Relaxed structures: Pb2CdSnTe4

The amount of As in Pb2CdSnTe4 was varied, by putting it in place of one Te atom (next to 1 Cd, 3 Pb and 2 Sn) in cells of 48, 32 and 16 atoms. In each cell the atoms and the lattice relaxed.

Pb2CdSnTe4 (P2/m), relaxed in SG4 (VASP):
{"group": "P2/m", "cell": {"a": 7.623, "b": 4.445, "c": 7.718, "beta": 109.6}, "sites": [["Cd", "1f", 0, 0.5, 0.5], ["Pb", "1a", 0, 0, 0], ["Pb", "1e", 0.5, 0.5, 0], ["Sn", "1g", 0.5, 0, 0.5], ["Te", "2m", 0.2377, 0, 0.7318], ["Te", "2n", 0.2488, 0.5, 0.263]]}

Pb2CdSnTe4 (P2/m), relaxed in LDA (GPAW):
{"group": "P2/m", "cell": {"a": 7.577, "b": 4.386, "c": 7.637, "beta": 109.41}, "sites": [["Cd", "1f", 0, 0.5, 0.5], ["Pb", "1a", 0, 0, 0], ["Pb", "1e", 0.5, 0.5, 0], ["Sn", "1g", 0.5, 0, 0.5], ["Te", "2m", 0.237, 0, 0.7316], ["Te", "2n", 0.2481, 0.5, 0.2625]]}

Pb2CdSnTe4 (P2/m), relaxed in r2SCAN+rVV10 (our DFT code):
{"group": "P2/m", "cell": {"a": 7.72, "b": 4.484, "c": 7.793, "beta": 109.54}, "sites": [["Cd", "1f", 0, 0.5, 0.5], ["Pb", "1a", 0, 0, 0], ["Pb", "1e", 0.5, 0.5, 0], ["Sn", "1g", 0.5, 0, 0.5], ["Te", "2m", 0.2379, 0, 0.7325], ["Te", "2n", 0.2485, 0.5, 0.2623]]}

Pb2CdSnTe4 (P2/m), relaxed in HSE06 (VASP):
{"group": "P2/m", "cell": {"a": 7.756, "b": 4.5, "c": 7.817, "beta": 109.54}, "sites": [["Cd", "1f", 0, 0.5, 0.5], ["Pb", "1a", 0, 0, 0], ["Pb", "1e", 0.5, 0.5, 0], ["Sn", "1g", 0.5, 0, 0.5], ["Te", "2m", 0.2385, 0, 0.7331], ["Te", "2n", 0.2487, 0.5, 0.2621]]}

As substituting for Te (next to 1 Cd, 3 Pb and 2 Sn) in Pb2CdSnTe4 (P2/m), 4.17% As, relaxed in r2SCAN (our DFT code) (doubtful: the cells may differ in a second way, such as a distortion that only some of them made, so their differences needn't come from the stated change):
48
Lattice="7.8101 8.9196 -0.0972 2.6863 -8.8877 -7.3769 -5.1515 8.9756 -7.4358" pbc="T T T"
Pb -2.34 0.226 -14.731
As -1.116 2.289 -12.903
Te 6.582 6.736 -12.922
Te 2.717 4.53 -12.798
Te 2.723 9.023 -12.807
Cd 4.401 11.264 -11.569
Sn 0.028 0.272 -11.32
Cd 4.103 2.294 -11.262
Sn 0.052 4.367 -11.322
Cd 4.075 6.767 -11.268
Sn 0.151 9.02 -11.167
Te 5.176 0.038 -9.367
Te -2.644 4.484 -9.36
Te 5.162 4.491 -9.406
Te 1.355 6.697 -9.362
Te 5.165 8.951 -9.438
Te 1.399 -2.232 -9.251
Te 1.37 2.256 -9.303
Te 1.277 11.198 -9.3
Pb 6.614 6.767 -7.58
Pb 2.686 13.43 -7.554
Pb 6.639 -2.156 -7.477
Pb 2.691 0.025 -7.464
Pb -1.22 2.282 -7.483
Pb 6.604 2.284 -7.512
Pb 2.685 4.513 -7.494
Pb -1.207 6.721 -7.532
Pb 2.659 8.949 -7.55
Pb -1.309 11.227 -7.479
Pb 2.739 -4.459 -7.391
Te 3.926 2.247 -5.462
Te 3.892 6.702 -5.483
Te 3.913 11.161 -5.525
Te 3.925 -2.229 -5.436
Te 0.033 4.483 -5.365
Te 7.874 4.476 -5.381
Te 0.032 8.963 -5.392
Te 0.043 0.031 -5.332
Cd 1.417 -2.2 -3.791
Cd 1.431 2.269 -3.811
Cd 1.374 6.735 -3.835
Sn 5.271 8.943 -3.81
Sn -2.534 4.504 -3.722
Sn 5.3 4.503 -3.74
Te 2.491 -0.025 -1.956
Te 2.484 4.477 -1.979
Te 6.503 11.137 -1.972
Te 6.536 6.727 -1.908

As substituting for Te (next to 1 Cd, 3 Pb and 2 Sn) in Pb2CdSnTe4 (P2/m), 4.17% As, relaxed in PBEsol (our DFT code):
48
Lattice="7.6799 8.8014 -0.0419 2.6129 -8.7891 -7.2442 -5.1012 8.8433 -7.2955" pbc="T T T"
Pb -2.4 0.191 -14.432
As -1.174 2.254 -12.671
Te 6.429 6.637 -12.665
Te 2.662 4.44 -12.585
Te 2.666 8.873 -12.591
Cd 4.202 11.055 -11.185
Sn -0.028 0.199 -11.061
Sn -0.024 4.288 -11.06
Sn 0.064 -4.357 -10.871
Cd 3.901 2.226 -10.929
Cd 3.885 6.641 -10.937
Sn 0.063 8.863 -10.908
Te 5.105 4.43 -9.252
Te 5.105 8.831 -9.274
Te 1.359 -2.179 -9.154
Te 5.109 0.027 -9.226
Te 1.351 2.225 -9.176
Te -2.588 4.428 -9.245
Te 1.322 6.583 -9.234
Te 1.306 11.046 -9.184
Pb 2.565 8.811 -7.357
Pb 6.465 -2.166 -7.256
Pb 2.588 0.003 -7.273
Pb -1.26 2.221 -7.279
Pb 6.437 2.223 -7.28
Pb 2.585 4.43 -7.289
Pb -1.247 6.611 -7.31
Pb 6.451 6.63 -7.319
Pb -1.335 11.048 -7.279
Pb 2.577 13.225 -7.342
Pb 2.662 -4.456 -7.192
Te 3.837 2.227 -5.352
Te 3.818 6.621 -5.377
Te 3.812 11.012 -5.405
Te 3.841 -2.189 -5.348
Te 0.061 0.022 -5.292
Te 0.063 4.408 -5.314
Te 7.76 4.408 -5.312
Te 0.054 8.817 -5.332
Cd 1.258 6.623 -3.654
Sn 5.125 8.81 -3.664
Cd 1.295 -2.196 -3.626
Cd 1.31 2.218 -3.633
Sn 5.166 4.434 -3.614
Te 2.506 -0.009 -1.962
Te 2.507 4.435 -1.972
Te -1.254 2.205 -1.903
Te 6.466 6.66 -1.881

As substituting for Te (next to 1 Cd, 3 Pb and 2 Sn) in Pb2CdSnTe4 (P2/m), 4.17% As, relaxed in SG4 (VASP):
48
Lattice="7.6497 8.7757 -0.0391 2.5962 -8.76 -7.2194 -5.0797 8.8138 -7.2744" pbc="T T T"
Pb -2.398 0.194 -14.381
As -1.174 2.249 -12.63
Te 6.4 6.617 -12.62
Te 2.648 8.842 -12.557
Te 2.648 4.429 -12.548
Cd 4.155 11.016 -11.127
Sn -0.032 0.19 -11.015
Sn -0.032 4.274 -11.02
Cd 3.875 2.224 -10.889
Cd 3.861 6.626 -10.899
Sn 0.057 8.838 -10.871
Sn 0.058 -4.343 -10.838
Te 5.089 0.03 -9.199
Te 1.345 2.22 -9.152
Te -2.57 4.417 -9.22
Te 5.087 4.42 -9.224
Te 1.31 6.553 -9.216
Te 5.088 8.807 -9.245
Te 1.33 11.011 -9.178
Te 1.344 -2.163 -9.136
Pb -1.258 2.216 -7.254
Pb 6.407 2.22 -7.255
Pb 2.573 4.419 -7.265
Pb -1.245 6.593 -7.282
Pb 6.421 6.61 -7.288
Pb 2.548 8.777 -7.331
Pb 2.563 13.183 -7.314
Pb 2.649 -4.448 -7.156
Pb 6.429 -2.161 -7.233
Pb 2.575 0.005 -7.247
Pb -1.333 11.01 -7.246
Te 3.806 6.601 -5.356
Te 3.799 10.974 -5.388
Te 3.823 -2.178 -5.326
Te 0.057 0.022 -5.276
Te 3.825 2.223 -5.329
Te 0.061 4.394 -5.299
Te 7.721 4.398 -5.298
Te 0.055 8.789 -5.319
Sn 5.104 8.784 -3.65
Cd 1.285 -2.189 -3.613
Cd 1.301 2.21 -3.619
Sn 5.143 4.424 -3.593
Cd 1.253 6.601 -3.637
Te 2.503 -0.007 -1.957
Te 2.503 4.42 -1.967
Te -1.248 2.199 -1.905
Te 6.445 6.646 -1.874

As substituting for Te (next to 1 Cd, 3 Pb and 2 Sn) in Pb2CdSnTe4 (P2/m), 4.17% As, relaxed in r2SCAN+rVV10 (our DFT code):
48
Lattice="7.7274 8.8692 -0.0455 2.6275 -8.8527 -7.2962 -5.1343 8.9153 -7.3592" pbc="T T T"
Pb -2.407 0.204 -14.548
As -1.182 2.268 -12.764
Te 6.458 6.688 -12.758
Te 2.668 4.487 -12.686
Te 2.67 8.948 -12.692
Cd 4.238 11.154 -11.299
Sn -0.038 0.23 -11.17
Sn -0.027 4.321 -11.162
Sn 0.068 -4.379 -10.957
Cd 3.929 2.253 -11.027
Cd 3.91 6.698 -11.033
Sn 0.069 8.945 -11.003
Te 5.138 0.032 -9.283
Te -2.612 4.454 -9.3
Te 5.128 4.461 -9.31
Te 1.331 6.654 -9.291
Te 5.121 8.905 -9.336
Te 1.374 -2.216 -9.197
Te 1.36 2.241 -9.243
Te 1.297 11.135 -9.247
Pb 2.599 4.472 -7.357
Pb -1.255 6.668 -7.383
Pb 6.492 6.694 -7.396
Pb 2.58 8.889 -7.422
Pb 2.594 13.335 -7.412
Pb 2.678 -4.472 -7.262
Pb 6.508 -2.176 -7.323
Pb 2.605 0.004 -7.339
Pb -1.264 2.242 -7.345
Pb 6.478 2.245 -7.342
Pb -1.343 11.14 -7.346
Te 3.863 -2.21 -5.381
Te 3.857 2.241 -5.399
Te 0.052 4.451 -5.357
Te 3.834 6.672 -5.419
Te 0.044 8.893 -5.376
Te 3.84 11.102 -5.447
Te 0.06 0.021 -5.333
Te 7.801 4.448 -5.348
Cd 1.315 -2.211 -3.659
Cd 1.32 2.238 -3.676
Sn 5.203 4.467 -3.654
Cd 1.272 6.68 -3.697
Sn 5.164 8.882 -3.706
Te 2.513 -0.015 -1.961
Te 2.513 4.458 -1.975
Te -1.258 2.217 -1.91
Te 6.499 6.701 -1.895

As substituting for Te (next to 1 Cd, 3 Pb and 2 Sn) in Pb2CdSnTe4 (P2/m), 4.17% As, relaxed in HSE06 (VASP) (doubtful: the cells may differ in a second way, such as a distortion that only some of them made, so their differences needn't come from the stated change):
48
Lattice="7.7694 8.8858 -0.0759 2.6648 -8.8646 -7.3364 -5.154 8.9498 -7.4079" pbc="T T T"
Pb -2.376 0.218 -14.648
As -1.141 2.283 -12.85
Te 6.524 6.71 -12.849
Te 2.687 8.996 -12.755
Te 2.688 4.517 -12.746
Cd 4.333 11.218 -11.477
Sn -0.007 0.258 -11.252
Sn 0.012 4.346 -11.251
Cd 4.027 2.28 -11.174
Cd 3.999 6.739 -11.176
Sn 0.102 8.984 -11.092
Sn 0.111 -4.38 -11.029
Te 5.137 4.47 -9.356
Te 5.132 8.918 -9.389
Te 5.155 0.032 -9.32
Te 1.364 2.247 -9.269
Te -2.641 4.468 -9.329
Te 1.336 6.672 -9.327
Te 1.26 11.165 -9.265
Te 1.388 -2.222 -9.222
Pb -1.235 6.694 -7.475
Pb 6.557 6.732 -7.509
Pb 2.611 8.915 -7.497
Pb 2.631 13.38 -7.493
Pb 6.585 -2.161 -7.413
Pb 2.649 0.014 -7.405
Pb -1.242 2.27 -7.432
Pb 6.549 2.264 -7.442
Pb 2.639 4.49 -7.43
Pb -1.331 11.189 -7.435
Pb 2.71 -4.456 -7.331
Te 3.863 6.684 -5.456
Te 3.875 11.127 -5.496
Te 3.904 -2.221 -5.407
Te 3.898 2.241 -5.433
Te 0.031 4.469 -5.363
Te 7.839 4.46 -5.361
Te 0.027 8.934 -5.387
Te 0.046 0.035 -5.331
Cd 1.388 2.257 -3.763
Cd 1.326 6.713 -3.792
Sn 5.216 8.907 -3.763
Cd 1.376 -2.197 -3.748
Sn 5.251 4.482 -3.698
Te 2.495 -0.029 -1.954
Te 2.488 4.466 -1.976
Te 6.483 11.102 -1.962
Te 6.516 6.707 -1.898

As substituting for Te (next to 1 Cd, 3 Pb and 2 Sn) in Pb2CdSnTe4 (P2/m), 4.17% As, relaxed in LDA (CP2K):
48
Lattice="7.6115 8.7133 -0.0443 2.6 -8.7078 -7.1723 -5.0569 8.7583 -7.2125" pbc="T T T"
Pb -2.352 0.195 -14.291
As -1.154 2.231 -12.551
Te 2.632 4.393 -12.457
Te 6.379 6.568 -12.539
Te 2.634 8.773 -12.461
Cd 4.176 10.946 -11.079
Sn -0.015 0.209 -10.969
Sn -0.003 4.245 -10.96
Sn 0.088 -4.318 -10.772
Cd 3.883 2.198 -10.827
Cd 3.873 6.57 -10.829
Sn 0.086 8.777 -10.808
Te 5.059 0.023 -9.103
Te 1.334 2.197 -9.052
Te -2.579 4.375 -9.116
Te 5.06 4.377 -9.119
Te 1.301 6.517 -9.103
Te 5.054 8.745 -9.141
Te 1.274 10.934 -9.055
Te 1.346 -2.17 -9.03
Pb 6.403 6.562 -7.256
Pb 2.558 8.729 -7.292
Pb 2.572 13.096 -7.278
Pb 6.419 -2.149 -7.193
Pb 2.586 0.003 -7.214
Pb -1.239 2.199 -7.201
Pb 6.394 2.196 -7.212
Pb 2.579 4.384 -7.229
Pb -1.232 6.544 -7.242
Pb -1.314 10.94 -7.196
Pb 2.652 -4.403 -7.14
Te 3.778 10.901 -5.359
Te 3.806 -2.176 -5.303
Te 3.809 2.199 -5.309
Te 0.051 4.365 -5.264
Te 7.676 4.359 -5.269
Te 3.786 6.552 -5.332
Te 0.032 8.716 -5.285
Te 0.049 0.014 -5.242
Cd 1.301 -2.176 -3.593
Cd 1.308 2.195 -3.609
Sn 5.134 4.396 -3.593
Cd 1.268 6.558 -3.621
Sn 5.095 8.724 -3.64
Te 2.477 -0.001 -1.903
Te -1.255 2.18 -1.855
Te 2.477 4.386 -1.913
Te 6.396 6.586 -1.836

As substituting for Te (next to 1 Cd, 3 Pb and 2 Sn) in Pb2CdSnTe4 (P2/m), 6.25% As, relaxed in r2SCAN (our DFT code) (doubtful: the cells may differ in a second way, such as a distortion that only some of them made, so their differences needn't come from the stated change):
32
Lattice="0 -8.8064 0 5.1257 -4.4032 7.3775 -10.6595 0 7.605" pbc="T T T"
Te 1.272 -2.202 1.976
Te -2.688 -8.793 2.198
Te -2.688 -4.417 2.198
Cd -0.918 -6.605 3.388
Cd -1.192 -2.202 3.593
Sn -5.25 -8.783 3.79
Sn -5.25 -4.427 3.79
Te 3.725 -11.008 5.505
Te -0.277 -8.793 5.519
Te -0.277 -4.416 5.519
Te 3.792 -6.605 5.617
Te -4.226 -6.605 5.725
Te -4.155 -2.202 5.675
Pb 1.221 -11.008 7.316
Pb -2.715 -8.787 7.435
Pb 1.247 -6.605 7.392
Pb -2.715 -4.422 7.435
Pb -6.695 -2.202 7.484
Pb -10.605 -8.686 7.604
Pb -6.8 -6.605 7.557
Pb -10.605 -4.524 7.604
Te -1.537 -11.008 9.452
As -9.299 -6.605 9.548
Te -1.517 -6.605 9.458
Te -5.479 -8.801 9.651
Te -5.479 -4.408 9.651
Cd -4.011 -11.008 11.111
Sn -8.101 -8.644 11.138
Cd -3.987 -6.605 11.094
Sn -8.101 -4.566 11.138
Te -3.071 -8.803 13.005
Te -3.071 -4.407 13.005

As substituting for Te (next to 1 Cd, 3 Pb and 2 Sn) in Pb2CdSnTe4 (P2/m), 6.25% As, relaxed in PBEsol (our DFT code):
32
Lattice="0 -8.7486 0 5.0634 -4.3743 7.2492 -10.3245 0 7.3299" pbc="T T T"
Te 1.24 -2.187 1.904
Te -2.546 -8.731 2.024
Te -2.546 -4.391 2.024
Cd -0.966 -6.561 3.386
Cd -1.29 -2.187 3.631
Sn -5.153 -8.722 3.677
Sn -5.153 -4.401 3.677
Te -0.122 -8.731 5.315
Te -0.122 -4.392 5.315
Te -3.936 -6.561 5.443
Te -3.891 -2.187 5.411
Pb 1.213 -10.936 7.24
Pb -2.629 -8.726 7.275
Pb 1.238 -6.561 7.286
Pb -2.629 -4.397 7.275
Pb -6.485 -2.187 7.311
Pb -10.282 -8.61 7.38
Pb -6.549 -6.561 7.351
Pb -10.282 -4.513 7.38
Te -1.418 -10.936 9.197
As -8.988 -6.561 9.21
Te -1.395 -6.561 9.215
Te -5.178 -8.747 9.3
Te -5.178 -4.376 9.3
Sn -7.846 -8.597 10.85
Sn -7.846 -4.525 10.85
Cd -3.955 -6.561 10.944
Cd -3.976 -10.936 10.952
Te -6.585 -10.936 12.634
Te -2.77 -8.744 12.616
Te -2.77 -4.379 12.616
Te -6.486 -6.561 12.771

As substituting for Te (next to 1 Cd, 3 Pb and 2 Sn) in Pb2CdSnTe4 (P2/m), 6.25% As, relaxed in SG4 (VASP):
32
Lattice="0 -8.7227 0 5.0423 -4.3614 7.2308 -10.2674 0 7.3018" pbc="T T T"
Pb 0.04 -8.578 0.059
Pb 0.04 -4.506 0.059
Te 1.233 -2.181 1.897
Te -2.53 -8.709 2.005
Te -2.53 -4.375 2.005
Cd -0.986 -6.542 3.39
Cd -1.298 -2.181 3.629
Sn -5.133 -8.697 3.669
Sn -5.133 -4.387 3.669
Te -0.103 -8.707 5.292
Te -0.103 -4.377 5.292
Te -3.878 -6.542 5.397
Te -3.862 -2.181 5.383
Pb 1.207 -10.903 7.228
Pb -2.615 -8.7 7.258
Pb -6.51 -6.542 7.33
Pb 1.227 -6.542 7.266
Pb -2.615 -4.384 7.258
Pb -6.453 -2.181 7.294
Te -1.403 -10.903 9.171
As -8.933 -6.542 9.174
Te -1.379 -6.542 9.19
Te -5.138 -8.723 9.26
Te -5.138 -4.361 9.26
Sn -7.804 -8.571 10.82
Sn -7.804 -4.513 10.82
Cd -3.957 -10.903 10.93
Cd -3.944 -6.542 10.919
Te -6.549 -10.903 12.574
Te -2.732 -8.717 12.569
Te -2.732 -4.367 12.569
Te -6.439 -6.542 12.725

As substituting for Te (next to 1 Cd, 3 Pb and 2 Sn) in Pb2CdSnTe4 (P2/m), 6.25% As, relaxed in r2SCAN+rVV10 (our DFT code):
32
Lattice="0 -8.7662 0 5.1151 -4.3831 7.3239 -10.4471 0 7.4175" pbc="T T T"
Te 1.254 -2.192 1.946
Te -2.608 -8.747 2.079
Te -2.608 -4.403 2.079
Cd -0.935 -6.575 3.388
Cd -1.26 -2.192 3.624
Sn -5.185 -8.739 3.708
Sn -5.185 -4.41 3.708
Te -0.175 -8.748 5.407
Te -0.175 -4.401 5.407
Te -4.039 -6.575 5.547
Te -3.971 -2.192 5.498
Pb 1.241 -10.958 7.27
Pb -2.641 -8.744 7.341
Pb 1.271 -6.575 7.336
Pb -2.641 -4.405 7.341
Pb -10.391 -8.638 7.447
Pb -6.636 -6.575 7.427
Pb -10.391 -4.512 7.447
Pb -6.549 -2.192 7.371
Te -1.445 -10.958 9.308
As -9.095 -6.575 9.331
Te -1.422 -6.575 9.32
Te -5.28 -8.762 9.43
Te -5.28 -4.387 9.43
Sn -7.92 -8.611 10.949
Sn -7.92 -4.538 10.949
Cd -3.988 -10.958 11.033
Cd -3.958 -6.575 11.024
Te -6.673 -10.958 12.819
Te -2.843 -8.762 12.785
Te -2.843 -4.388 12.785
Te -6.592 -6.575 12.934

As substituting for Te (next to 1 Cd, 3 Pb and 2 Sn) in Pb2CdSnTe4 (P2/m), 6.25% As, relaxed in HSE06 (VASP) (doubtful: the cells may differ in a second way, such as a distortion that only some of them made, so their differences needn't come from the stated change):
32
Lattice="0 -8.909 0 5.0839 -4.4545 7.2806 -10.5307 0 7.476" pbc="T T T"
Te 1.25 -2.227 1.928
Te -2.652 -8.891 2.127
Te -2.652 -4.472 2.127
Cd -0.946 -6.682 3.353
Cd -1.212 -2.227 3.555
Sn -5.218 -8.884 3.74
Sn -5.218 -4.48 3.74
Te 3.731 -11.136 5.399
Te -0.226 -8.894 5.432
Te -0.226 -4.47 5.432
Te 3.807 -6.682 5.509
Te -4.058 -2.227 5.549
Te -4.135 -6.682 5.603
Pb 1.218 -11.136 7.233
Pb -2.692 -8.887 7.34
Pb 1.25 -6.682 7.294
Pb -2.692 -4.477 7.34
Pb -6.705 -6.682 7.441
Pb -6.614 -2.227 7.379
Pb -10.466 -8.768 7.506
Pb -10.466 -4.595 7.506
Te -1.515 -11.136 9.304
Te -1.49 -6.682 9.312
As -9.187 -6.682 9.386
Te -5.391 -8.902 9.473
Te -5.391 -4.462 9.473
Cd -4 -11.136 10.972
Sn -8.014 -8.737 10.994
Cd -3.97 -6.682 10.963
Sn -8.014 -4.627 10.994
Te -2.978 -8.905 12.807
Te -2.978 -4.459 12.807

As substituting for Te (next to 1 Cd, 3 Pb and 2 Sn) in Pb2CdSnTe4 (P2/m), 6.25% As, relaxed in LDA (CP2K):
32
Lattice="0 -8.6789 0 5.0079 -4.3395 7.1617 -10.2568 0 7.273" pbc="T T T"
Te 1.217 -2.17 1.876
Te -2.559 -8.661 2.014
Te -2.559 -4.358 2.014
Cd -0.947 -6.509 3.34
Sn -5.093 -8.654 3.63
Sn -5.093 -4.365 3.63
Cd -1.261 -2.17 3.575
Te 3.683 -10.849 5.273
Te -0.16 -8.66 5.301
Te -0.16 -4.359 5.301
Te -3.958 -6.509 5.44
Te 3.775 -6.509 5.405
Te -3.899 -2.17 5.397
Pb 1.202 -10.849 7.139
Pb -2.592 -8.657 7.181
Pb 1.233 -6.509 7.195
Pb -2.592 -4.362 7.181
Pb -6.438 -2.17 7.236
Pb -10.194 -8.537 7.302
Pb -6.507 -6.509 7.281
Pb -10.194 -4.481 7.302
Te -1.433 -10.849 9.095
As -8.941 -6.509 9.12
Te -1.413 -6.509 9.111
Te -5.185 -8.677 9.216
Te -5.185 -4.342 9.216
Sn -7.782 -8.525 10.723
Sn -7.782 -4.494 10.723
Cd -3.926 -10.849 10.812
Cd -3.908 -6.509 10.809
Te -2.802 -8.676 12.533
Te -2.802 -4.342 12.533

As substituting for Te (next to 1 Cd, 3 Pb and 2 Sn) in Pb2CdSnTe4 (P2/m), 12.5% As, relaxed in r2SCAN (our DFT code) (doubtful: the cells may differ in a second way, such as a distortion that only some of them made, so their differences needn't come from the stated change):
16
Lattice="-7.8124 4.3971 0.1024 -7.8124 -4.3971 0.1024 5.0829 0 7.3113" pbc="T T T"
Pb -7.781 -4.38 0.103
Pb -7.781 -0.017 0.103
As -6.472 -2.199 2.056
Te -2.666 0.005 2.143
Te -6.553 2.199 2.095
Te -10.479 -0.005 2.245
Cd -8.77 -2.199 3.47
Sn -5.31 -4.241 3.627
Sn -5.31 -0.156 3.627
Cd -9.074 2.199 3.73
Te -0.25 0.019 5.457
Te -4.066 -2.199 5.607
Te -8.063 -0.019 5.56
Te -4.103 2.199 5.648
Pb -6.629 -2.199 7.434
Pb -6.653 2.199 7.428

As substituting for Te (next to 1 Cd, 3 Pb and 2 Sn) in Pb2CdSnTe4 (P2/m), 12.5% As, relaxed in PBEsol (our DFT code):
16
Lattice="-7.6611 4.3554 -0.0203 -7.6611 -4.3554 -0.0203 5.0981 0 7.2167" pbc="T T T"
Pb -7.654 -4.329 0.018
Pb -3.898 -2.178 0.02
Pb -7.654 -0.026 0.018
Pb -3.826 2.178 0.013
As -6.379 -2.178 1.889
Te -6.404 2.178 1.919
Te -10.18 0.005 1.952
Te -2.519 -0.005 1.973
Cd -8.72 -2.178 3.395
Sn -5.196 -4.213 3.489
Sn -5.196 -0.142 3.489
Cd -1.277 -2.178 3.623
Te -3.806 -2.178 5.328
Te -7.723 -0.017 5.261
Te -0.062 0.017 5.281
Te -3.834 2.178 5.328

As substituting for Te (next to 1 Cd, 3 Pb and 2 Sn) in Pb2CdSnTe4 (P2/m), 12.5% As, relaxed in LDA (GPAW):
16
Lattice="-7.5555 4.3053 -0.0254 -7.5555 -4.3053 -0.0254 5.033 0 7.1302" pbc="T T T"
Pb -7.529 -4.269 0.009
Pb -7.529 -0.037 0.009
Pb -3.984 -2.153 0.115
As -6.368 -2.153 1.907
Te -10.002 0.013 1.88
Te -2.447 -0.013 1.905
Te -6.276 2.153 1.854
Sn -5.103 -4.177 3.439
Sn -5.103 -0.129 3.439
Cd -8.8 -2.153 3.501
Cd -8.772 2.153 3.515
Te -3.697 -2.153 5.223
Te -7.575 -0.006 5.167
Te -0.019 0.006 5.192
Te -3.761 2.153 5.243
Pb -6.249 -2.153 7.082

As substituting for Te (next to 1 Cd, 3 Pb and 2 Sn) in Pb2CdSnTe4 (P2/m), 12.5% As, relaxed in r2SCAN+rVV10 (our DFT code):
16
Lattice="-7.7241 4.3758 0.0353 -7.7241 -4.3758 0.0353 5.0877 0 7.2678" pbc="T T T"
Pb -3.875 2.188 0.036
Pb -7.715 -4.358 0.06
Pb -7.715 -0.018 0.06
As -6.386 -2.188 1.961
Te -2.581 0 2.045
Te -6.472 2.188 2.008
Te -10.305 0 2.08
Cd -8.708 -2.188 3.399
Sn -5.256 -4.226 3.559
Sn -5.256 -0.149 3.559
Cd -1.316 -2.188 3.67
Te -7.862 -0.026 5.397
Te -0.138 0.026 5.362
Te -3.917 -2.188 5.46
Te -3.944 2.188 5.482
Pb 1.199 -2.188 7.268

As substituting for Te (next to 1 Cd, 3 Pb and 2 Sn) in Pb2CdSnTe4 (P2/m), 12.5% As, relaxed in HSE06 (VASP) (doubtful: the cells may differ in a second way, such as a distortion that only some of them made, so their differences needn't come from the stated change):
16
Lattice="-7.7764 4.3873 0.0708 -7.7764 -4.3873 0.0708 5.0892 0 7.3185" pbc="T T T"
Pb -7.765 -4.378 0.076
Pb -7.765 -0.01 0.076
As -6.424 -2.194 2.02
Te -2.642 0.003 2.125
Te -6.518 2.194 2.072
Te -10.419 -0.003 2.195
Cd -8.731 -2.194 3.424
Sn -5.297 -4.221 3.597
Sn -5.297 -0.166 3.597
Cd -9.036 2.194 3.701
Te -0.209 0.022 5.45
Te -7.985 -0.022 5.52
Te -4.007 -2.194 5.58
Te -4.022 2.194 5.615
Pb -6.569 -2.194 7.403
Pb -6.574 2.194 7.37
